Relaxed structures: NaNbSe2

In NaNbSe2, every Se atom was replaced by O or S. Each began in the structure of NaNbSe2, and the atoms and the lattice relaxed within its symmetry.

NaNbSe2 (P63/mmc), relaxed in LDA (GPAW):
{"group": "P6_3/mmc", "cell": {"a": 3.483, "c": 14.694}, "sites": [["Na", "2a", 0, 0, 0], ["Nb", "2b", 0, 0, 0.25], ["Se", "4f", "1/3", "2/3", 0.1395]]}

NaNbSe2 (P63/mmc), relaxed in WC (SIESTA):
{"group": "P6_3/mmc", "cell": {"a": 3.544, "c": 14.991}, "sites": [["Na", "2a", 0, 0, 0], ["Nb", "2b", 0, 0, 0.25], ["Se", "4f", "1/3", "2/3", 0.1397]]}

NaNbO2 (P63/mmc), relaxed in LDA (GPAW):
{"group": "P6_3/mmc", "cell": {"a": 2.898, "c": 11.666}, "sites": [["Na", "2a", 0, 0, 0], ["Nb", "2b", 0, 0, 0.25], ["O", "4f", "1/3", "2/3", 0.1393]]}

NaNbO2 (P63/mmc), relaxed in WC (SIESTA):
{"group": "P6_3/mmc", "cell": {"a": 2.939, "c": 11.885}, "sites": [["Na", "2a", 0, 0, 0], ["Nb", "2b", 0, 0, 0.25], ["O", "4f", "1/3", "2/3", 0.1395]]}

NaNbS2 (P63/mmc), relaxed in WC (SIESTA):
{"group": "P6_3/mmc", "cell": {"a": 3.389, "c": 14.253}, "sites": [["Na", "2a", 0, 0, 0], ["Nb", "2b", 0, 0, 0.25], ["S", "4f", "1/3", "2/3", 0.1411]]}

NaNbS2 (P63/mmc), held on the lattice of NaNbSe2, relaxed in LDA (GPAW):
{"group": "P6_3/mmc", "cell": {"a": 3.483, "c": 14.693}, "sites": [["Na", "2a", 0, 0, 0], ["Nb", "2b", 0, 0, 0.25], ["S", "4f", "1/3", "2/3", 0.1466]]}

NaNbS2 (P63/mmc), held on the lattice of NaNbSe2, relaxed in WC (SIESTA):
{"group": "P6_3/mmc", "cell": {"a": 3.544, "c": 14.991}, "sites": [["Na", "2a", 0, 0, 0], ["Nb", "2b", 0, 0, 0.25], ["S", "4f", "1/3", "2/3", 0.1477]]}
